Relaxed structures: MgCu2SiS4

Biaxial strain was applied to MgCu2SiS4 in the (001) plane. Positive strain is tensile. The atoms and the rest of the lattice relaxed, so that the only stress is the imposed one.

MgCu2SiS4 (Pmn21), -1% biaxial strain in the (001) plane, relaxed in HSE06 (VASP):
{"group": "Pmn2_1", "cell": {"a": 7.486, "b": 6.4, "c": 6.24}, "sites": [["Cu", "4b", 0.2486, 0.8235, 0.9974], ["Mg", "2a", 0, 0.6526, 0.5073], ["S", "2a", 0, 0.3073, 0.6666], ["S", "2a", 0, 0.6385, 0.1134], ["S", "4b", 0.229, 0.1647, 0.1286], ["Si", "2a", 0, 0.3229, 0.0079]]}

MgCu2SiS4 (Pmn21), -1% biaxial strain in the (001) plane, relaxed in PBEsol (VASP):
{"group": "Pmn2_1", "cell": {"a": 7.443, "b": 6.288, "c": 6.183}, "sites": [["Cu", "4b", 0.2491, 0.8231, 0.9974], ["Mg", "2a", 0, 0.6537, 0.5061], ["S", "2a", 0, 0.3004, 0.6617], ["S", "2a", 0, 0.6467, 0.1093], ["S", "4b", 0.2302, 0.1601, 0.1337], ["Si", "2a", 0, 0.322, 0.0079]]}

MgCu2SiS4 (Pmn21), -1% biaxial strain in the (001) plane, relaxed in r2SCAN (VASP):
{"group": "Pmn2_1", "cell": {"a": 7.455, "b": 6.339, "c": 6.213}, "sites": [["Cu", "4b", 0.2491, 0.8232, 0.997], ["Mg", "2a", 0, 0.6543, 0.5065], ["S", "2a", 0, 0.305, 0.6641], ["S", "2a", 0, 0.6427, 0.1118], ["S", "4b", 0.2298, 0.1621, 0.1315], ["Si", "2a", 0, 0.3223, 0.0079]]}

MgCu2SiS4 (Pmn21), -0.5% biaxial strain in the (001) plane, relaxed in HSE06 (VASP):
{"group": "Pmn2_1", "cell": {"a": 7.524, "b": 6.432, "c": 6.216}, "sites": [["Cu", "4b", 0.2481, 0.823, 0.9983], ["Mg", "2a", 0, 0.6533, 0.5091], ["S", "2a", 0, 0.3074, 0.665], ["S", "2a", 0, 0.6373, 0.1132], ["S", "4b", 0.2285, 0.1645, 0.1277], ["Si", "2a", 0, 0.3225, 0.0078]]}

MgCu2SiS4 (Pmn21), -0.5% biaxial strain in the (001) plane, relaxed in PBEsol (VASP):
{"group": "Pmn2_1", "cell": {"a": 7.481, "b": 6.32, "c": 6.158}, "sites": [["Cu", "4b", 0.2484, 0.8226, 0.9984], ["Mg", "2a", 0, 0.6549, 0.508], ["S", "2a", 0, 0.3007, 0.6599], ["S", "2a", 0, 0.6456, 0.109], ["S", "4b", 0.2296, 0.1597, 0.1328], ["Si", "2a", 0, 0.3217, 0.0078]]}

MgCu2SiS4 (Pmn21), -0.5% biaxial strain in the (001) plane, relaxed in r2SCAN (VASP):
{"group": "Pmn2_1", "cell": {"a": 7.492, "b": 6.371, "c": 6.192}, "sites": [["Cu", "4b", 0.2488, 0.8246, 0.9984], ["Mg", "2a", 0, 0.6549, 0.5075], ["S", "2a", 0, 0.305, 0.6624], ["S", "2a", 0, 0.6425, 0.1109], ["S", "4b", 0.2292, 0.1629, 0.1309], ["Si", "2a", 0, 0.3228, 0.0076]]}

MgCu2SiS4 (Pmn21), +0.5% biaxial strain in the (001) plane, relaxed in HSE06 (VASP):
{"group": "Pmn2_1", "cell": {"a": 7.599, "b": 6.496, "c": 6.174}, "sites": [["Cu", "4b", 0.2473, 0.8224, 0.0005], ["Mg", "2a", 0, 0.6549, 0.5118], ["S", "2a", 0, 0.3083, 0.6621], ["S", "2a", 0, 0.6354, 0.1123], ["S", "4b", 0.2273, 0.1647, 0.1262], ["Si", "2a", 0, 0.3222, 0.0076]]}

MgCu2SiS4 (Pmn21), +0.5% biaxial strain in the (001) plane, relaxed in PBEsol (VASP):
{"group": "Pmn2_1", "cell": {"a": 7.556, "b": 6.383, "c": 6.11}, "sites": [["Cu", "4b", 0.2474, 0.8216, 0.0003], ["Mg", "2a", 0, 0.6569, 0.5117], ["S", "2a", 0, 0.3014, 0.6566], ["S", "2a", 0, 0.6435, 0.1083], ["S", "4b", 0.2284, 0.1591, 0.1311], ["Si", "2a", 0, 0.321, 0.0076]]}

MgCu2SiS4 (Pmn21), +1% biaxial strain in the (001) plane, relaxed in HSE06 (VASP):
{"group": "Pmn2_1", "cell": {"a": 7.637, "b": 6.529, "c": 6.151}, "sites": [["Cu", "4b", 0.247, 0.8221, 0.0014], ["Mg", "2a", 0, 0.6555, 0.5133], ["S", "2a", 0, 0.3086, 0.6607], ["S", "2a", 0, 0.6345, 0.1119], ["S", "4b", 0.2268, 0.1648, 0.1254], ["Si", "2a", 0, 0.322, 0.0076]]}

MgCu2SiS4 (Pmn21), +1% biaxial strain in the (001) plane, relaxed in PBEsol (VASP):
{"group": "Pmn2_1", "cell": {"a": 7.594, "b": 6.415, "c": 6.087}, "sites": [["Cu", "4b", 0.2469, 0.8211, 0.0012], ["Mg", "2a", 0, 0.6578, 0.5136], ["S", "2a", 0, 0.3017, 0.655], ["S", "2a", 0, 0.6425, 0.108], ["S", "4b", 0.2278, 0.1588, 0.1302], ["Si", "2a", 0, 0.3206, 0.0076]]}

MgCu2SiS4 (Pmn21), +1% biaxial strain in the (001) plane, other dimensions held, relaxed in HSE06 (VASP):
{"group": "Pmn2_1", "cell": {"a": 7.637, "b": 6.529, "c": 6.194}, "sites": [["Cu", "4b", 0.2475, 0.8225, 0.0007], ["Mg", "2a", 0, 0.6546, 0.5119], ["S", "2a", 0, 0.3085, 0.6625], ["S", "2a", 0, 0.6348, 0.112], ["S", "4b", 0.2269, 0.1653, 0.1259], ["Si", "2a", 0, 0.3223, 0.0076]]}

MgCu2SiS4 (Pmn21), +1% biaxial strain in the (001) plane, other dimensions held, relaxed in PBEsol (VASP):
{"group": "Pmn2_1", "cell": {"a": 7.594, "b": 6.415, "c": 6.134}, "sites": [["Cu", "4b", 0.2476, 0.8219, 0.0007], ["Mg", "2a", 0, 0.6567, 0.5115], ["S", "2a", 0, 0.3015, 0.6569], ["S", "2a", 0, 0.6431, 0.1077], ["S", "4b", 0.2279, 0.1596, 0.131], ["Si", "2a", 0, 0.321, 0.0076]]}

MgCu2SiS4 (Pmn21), +1% biaxial strain in the (001) plane, other dimensions held, relaxed in r2SCAN (VASP):
{"group": "Pmn2_1", "cell": {"a": 7.605, "b": 6.467, "c": 6.165}, "sites": [["Cu", "4b", 0.2472, 0.8242, 0.0009], ["Mg", "2a", 0, 0.656, 0.5109], ["S", "2a", 0, 0.3052, 0.6594], ["S", "2a", 0, 0.6397, 0.1099], ["S", "4b", 0.2277, 0.1632, 0.129], ["Si", "2a", 0, 0.3221, 0.0071]]}
